Relaxed structures from a DFT study of Cr on Ti's site in PbTiO3 (P4mm)

They can include metastable forms and reference structures, such as a clean host or a free molecule. Learned potentials proposed many of the starting structures, and made any amorphous part.

A periodic cell (CrO36Pb12Ti11, net moment 2 μB), relaxed in HSE06:
60
Lattice="7.6846 -3.8423 4.4826 3.8423 7.6846 -4.4826 -3.8423 7.6846 4.4826" pbc="T T T"
Pb 3.876 7.673 -4.34
O 3.844 5.739 -2.794
Ti 5.768 5.769 -2.315
O 1.958 9.611 -0.655
O 1.925 1.915 -0.616
O 1.928 5.772 -0.63
O 5.776 5.759 -0.594
Pb 7.677 3.846 0.143
Pb 0.025 3.855 0.13
Pb 3.813 3.856 0.142
Pb 0.006 7.691 0.134
Pb 3.844 7.693 0.133
Pb 7.672 7.69 0.122
Pb 0.013 11.519 0.147
Pb 3.848 11.518 0.139
O 0.072 1.921 1.637
O 3.77 1.923 1.644
O 1.921 -0.028 1.714
O 5.74 0.002 1.686
O 7.668 1.924 1.692
O 5.744 3.843 1.674
O 9.625 3.845 1.67
O 1.917 3.87 1.707
O -0.004 5.782 1.672
O 3.843 5.781 1.682
O 7.696 5.758 1.683
O 1.92 7.696 1.674
O 5.77 7.693 1.682
O -0.001 9.6 1.682
O 3.855 9.6 1.691
O 1.923 11.514 1.683
Cr 1.921 1.923 2.086
Ti 5.743 1.925 2.131
Ti 9.606 1.922 2.134
Ti 5.762 5.767 2.141
Ti 9.625 5.767 2.115
Ti 1.922 5.758 2.157
Ti 1.924 9.604 2.162
Ti 5.767 9.603 2.182
O 1.925 1.923 3.755
O 5.733 1.93 3.843
O 5.775 -1.92 3.877
O -1.914 5.755 3.851
O 1.922 5.769 3.877
O 5.759 5.761 3.858
O 1.919 9.601 3.881
O 5.771 9.597 3.899
Pb 3.827 3.843 4.606
Pb -0.025 7.67 4.63
Pb 3.83 7.677 4.627
O 5.781 0.001 6.141
O 3.835 1.912 6.158
O 1.927 3.831 6.176
O 5.751 3.844 6.157
O 0.003 5.739 6.176
O 3.834 5.764 6.162
O 5.753 7.68 6.168
Ti 5.763 1.921 6.615
Ti 1.92 5.761 6.641
Ti 5.76 5.761 6.628

A periodic cell (CrO36Pb12Ti11, charge -1, net moment 3 μB), relaxed in HSE06:
60
Lattice="7.6846 -3.8423 4.4826 3.8423 7.6846 -4.4826 -3.8423 7.6846 4.4826" pbc="T T T"
Pb 3.841 7.686 -4.311
O 3.831 5.741 -2.787
Ti 5.783 5.749 -2.355
O 1.909 5.768 -0.615
O 5.78 5.768 -0.629
O 1.922 9.622 -0.628
O 1.914 1.908 -0.545
Pb 7.684 3.856 0.149
Pb 3.911 7.776 0.068
Pb 7.594 7.783 0.057
Pb 3.919 11.443 0.074
Pb -0.014 3.848 0.168
Pb 3.838 3.853 0.164
Pb -0.01 7.697 0.159
Pb 0.009 11.511 0.163
O 1.919 -0.054 1.684
O 5.773 -0.016 1.695
O -0.051 1.922 1.686
O 3.891 1.915 1.679
O 7.686 1.906 1.675
O 5.777 3.849 1.678
O 9.589 3.834 1.69
O 1.922 3.895 1.675
O -0.007 5.782 1.687
O 3.861 5.779 1.665
O 7.675 5.768 1.66
O 1.917 7.702 1.66
O 5.769 7.7 1.66
O -0.018 9.602 1.715
O 3.852 9.605 1.672
O 1.915 11.505 1.676
Cr 1.924 1.922 1.99
Ti 5.754 1.923 2.136
Ti 1.945 5.776 2.12
Ti 5.775 5.774 2.13
Ti 9.593 5.787 2.127
Ti 1.922 9.601 2.145
Ti 5.766 9.606 2.149
Ti 9.594 1.915 2.152
O 1.949 5.759 3.848
O 5.78 5.787 3.845
O 5.76 -1.942 3.872
O 1.939 1.93 3.859
O 5.75 1.937 3.863
O -1.93 5.754 3.869
O 1.947 9.595 3.862
O 5.766 9.587 3.866
Pb 3.761 3.763 4.556
Pb 0.003 7.669 4.65
Pb 3.846 7.656 4.645
O 5.754 0.024 6.168
O 3.835 1.929 6.156
O 1.926 3.833 6.158
O 5.763 3.85 6.194
O 0.018 5.744 6.165
O 3.847 5.756 6.194
O 5.754 7.661 6.198
Ti 5.759 1.926 6.634
Ti 1.927 5.755 6.639
Ti 5.741 5.739 6.678

A periodic cell (CrO36Pb12Ti11, charge +2), relaxed in DD-RSH-CAM:
60
Lattice="7.6846 -3.8423 4.4826 3.8423 7.6846 -4.4826 -3.8423 7.6846 4.4826" pbc="T T T"
Pb 3.841 7.683 -4.378
O 3.881 5.804 -2.805
Ti 5.761 5.733 -2.323
O 1.935 1.922 -0.682
O 1.969 5.75 -0.63
O 5.752 5.751 -0.623
O 1.936 9.603 -0.636
Pb -0.002 3.846 0.103
Pb 3.842 3.837 0.117
Pb -0.006 7.688 0.136
Pb -0.004 11.524 0.136
Pb 7.684 3.839 0.156
Pb 3.806 7.647 0.189
Pb 7.719 7.648 0.191
Pb 3.807 11.564 0.186
O 5.727 0.027 1.674
O 1.915 0.168 1.672
O 0.166 1.921 1.663
O 3.663 1.92 1.671
O 7.69 1.937 1.725
O 1.913 3.677 1.663
O 5.721 3.82 1.686
O 9.648 3.869 1.68
O 0.019 5.72 1.666
O 3.809 5.727 1.681
O 7.683 5.749 1.716
O 1.923 7.67 1.713
O 5.743 7.681 1.717
O 0.021 9.601 1.664
O 3.845 9.604 1.715
O 1.926 11.542 1.715
Cr 1.921 1.92 2.074
Ti 5.818 1.92 2.146
Ti 9.641 1.927 2.142
Ti 1.903 5.792 2.147
Ti 5.735 5.757 2.157
Ti 9.576 5.754 2.152
Ti 1.923 9.606 2.168
Ti 5.759 9.606 2.215
O 1.922 1.923 3.619
O 5.781 1.895 3.846
O -1.895 5.779 3.841
O 1.888 5.774 3.846
O 5.78 -1.903 3.851
O 5.735 5.742 3.862
O 1.884 9.609 3.876
O 5.784 9.632 3.919
Pb 0.007 7.685 4.594
Pb 3.846 7.686 4.632
Pb 3.875 3.877 4.662
O 5.786 -0.031 6.145
O 5.763 3.826 6.137
O 3.829 5.771 6.143
O 3.829 1.899 6.182
O 1.907 3.838 6.187
O -0.026 5.795 6.159
O 5.784 7.706 6.155
Ti 5.765 1.917 6.616
Ti 1.918 5.768 6.624
Ti 5.78 5.774 6.597

A periodic cell (CrO36Pb12Ti11, charge +1, net moment 1 μB), relaxed in DD-RSH-CAM:
60
Lattice="7.6846 -3.8423 4.4826 3.8423 7.6846 -4.4826 -3.8423 7.6846 4.4826" pbc="T T T"
Pb 3.853 7.696 -4.349
O 3.859 5.784 -2.801
Ti 5.757 5.779 -2.328
O 1.934 1.923 -0.672
O 1.948 5.766 -0.634
O 5.769 5.784 -0.63
O 1.946 9.603 -0.636
Pb 0.015 3.833 0.126
Pb 3.835 3.826 0.133
Pb 0.004 7.676 0.144
Pb 7.679 3.84 0.165
Pb 3.801 7.636 0.189
Pb 7.725 7.64 0.189
Pb 0.002 11.535 0.153
Pb 3.8 11.572 0.188
O 5.742 0.012 1.678
O 1.921 0.097 1.662
O 0.096 1.919 1.659
O 3.743 1.922 1.661
O 7.675 1.93 1.71
O 1.918 3.744 1.659
O 5.742 3.836 1.682
O 9.624 3.856 1.682
O 0.008 5.738 1.67
O 3.825 5.746 1.678
O 7.694 5.76 1.704
O 1.925 7.666 1.7
O 5.752 7.687 1.703
O 0.016 9.602 1.667
O 3.848 9.602 1.7
O 1.927 11.545 1.702
Cr 1.922 1.92 2.094
Ti 5.765 1.923 2.146
Ti 9.618 1.93 2.138
Ti 1.908 5.747 2.148
Ti 9.62 5.753 2.15
Ti 5.751 5.759 2.151
Ti 1.928 9.605 2.153
Ti 5.76 9.604 2.203
O 1.924 1.919 3.641
O 5.765 -1.907 3.848
O 5.75 1.918 3.844
O 1.913 5.741 3.845
O -1.901 5.762 3.841
O 5.744 5.746 3.858
O 1.909 9.607 3.859
O 5.764 9.61 3.906
Pb -0.007 7.704 4.614
Pb 3.832 7.696 4.639
Pb 3.877 3.878 4.66
O 5.761 3.833 6.145
O 5.774 -0.018 6.152
O 3.83 1.907 6.179
O 1.91 3.833 6.181
O -0.016 5.777 6.158
O 3.835 5.762 6.15
O 5.771 7.698 6.158
Ti 5.764 1.914 6.616
Ti 1.914 5.767 6.622
Ti 5.778 5.774 6.598

A periodic cell (CrO36Pb12Ti11, net moment 2 μB), relaxed in DD-RSH-CAM:
60
Lattice="7.6846 -3.8423 4.4826 3.8423 7.6846 -4.4826 -3.8423 7.6846 4.4826" pbc="T T T"
Pb 3.876 7.675 -4.324
O 3.845 5.741 -2.794
Ti 5.767 5.769 -2.318
O 1.957 9.611 -0.669
O 1.924 1.915 -0.632
O 1.928 5.772 -0.645
O 5.775 5.759 -0.609
Pb 0.026 3.853 0.146
Pb 7.674 7.69 0.14
Pb 7.676 3.847 0.159
Pb 3.813 3.855 0.157
Pb 0.007 7.69 0.151
Pb 3.84 7.691 0.151
Pb 0.013 11.52 0.163
Pb 3.844 11.52 0.157
O 0.069 1.921 1.636
O 3.774 1.922 1.643
O 1.921 -0.03 1.709
O 5.741 0.002 1.686
O 7.669 1.924 1.69
O 5.744 3.843 1.674
O 9.625 3.845 1.67
O 1.918 3.873 1.702
O -0.003 5.781 1.673
O 3.843 5.78 1.682
O 7.695 5.758 1.681
O 1.92 7.696 1.677
O 5.77 7.692 1.683
O -0.002 9.6 1.683
O 3.854 9.6 1.695
O 1.923 11.514 1.686
Cr 1.921 1.923 2.083
Ti 5.744 1.924 2.13
Ti 9.606 1.922 2.132
Ti 5.762 5.766 2.139
Ti 9.624 5.766 2.114
Ti 1.922 5.758 2.154
Ti 1.923 9.603 2.162
Ti 5.767 9.603 2.18
O 1.924 1.923 3.741
O 5.733 1.929 3.83
O -1.914 5.754 3.836
O 5.76 5.76 3.843
O 5.773 -1.92 3.862
O 1.923 5.767 3.862
O 1.92 9.601 3.867
O 5.772 9.597 3.885
Pb 3.83 3.844 4.625
Pb -0.025 7.672 4.646
Pb 3.831 7.676 4.643
O 5.782 0.001 6.143
O 3.835 1.913 6.161
O 1.926 3.831 6.177
O 5.753 3.844 6.158
O 0.003 5.741 6.177
O 3.833 5.764 6.163
O 5.755 7.68 6.167
Ti 5.764 1.92 6.613
Ti 1.92 5.761 6.639
Ti 5.759 5.761 6.625

A periodic cell (CrO36Pb12Ti11, charge -1, net moment 3 μB), relaxed in DD-RSH-CAM:
60
Lattice="7.6846 -3.8423 4.4826 3.8423 7.6846 -4.4826 -3.8423 7.6846 4.4826" pbc="T T T"
Pb 3.838 7.681 -4.286
O 3.831 5.739 -2.793
Ti 5.781 5.749 -2.353
O 1.911 1.905 -0.56
O 1.906 5.771 -0.627
O 5.785 5.77 -0.641
O 1.923 9.623 -0.639
Pb 3.912 7.766 0.07
Pb 7.595 7.777 0.067
Pb 3.92 11.45 0.079
Pb -0.015 3.852 0.188
Pb 3.837 3.86 0.165
Pb 7.687 3.858 0.155
Pb -0.013 7.694 0.174
Pb 0.002 11.512 0.178
O 1.924 -0.056 1.677
O 5.775 -0.014 1.692
O -0.055 1.923 1.68
O 3.896 1.917 1.673
O 7.688 1.908 1.676
O 5.775 3.847 1.676
O 9.585 3.834 1.688
O 1.927 3.899 1.667
O -0.006 5.784 1.685
O 3.86 5.776 1.666
O 7.676 5.763 1.665
O 1.918 7.704 1.663
O 5.769 7.698 1.654
O -0.017 9.6 1.712
O 3.848 9.604 1.661
O 1.915 11.506 1.675
Cr 1.923 1.923 2.015
Ti 5.758 1.923 2.138
Ti 1.944 5.777 2.121
Ti 5.774 5.772 2.128
Ti 9.592 5.787 2.128
Ti 1.921 9.602 2.147
Ti 5.765 9.605 2.135
Ti 9.598 1.916 2.154
O 1.955 5.757 3.835
O 5.779 5.784 3.829
O 5.763 9.588 3.84
O 5.76 -1.943 3.861
O 1.944 1.931 3.89
O 5.743 1.938 3.851
O -1.933 5.752 3.859
O 1.95 9.593 3.851
Pb 3.76 3.765 4.566
Pb 0.002 7.662 4.66
Pb 3.854 7.655 4.653
O 5.754 0.022 6.172
O 3.839 1.929 6.153
O 1.926 3.837 6.155
O 5.762 3.851 6.202
O 0.016 5.745 6.167
O 3.846 5.758 6.202
O 5.75 7.663 6.197
Ti 5.762 1.924 6.638
Ti 1.923 5.756 6.642
Ti 5.742 5.742 6.676
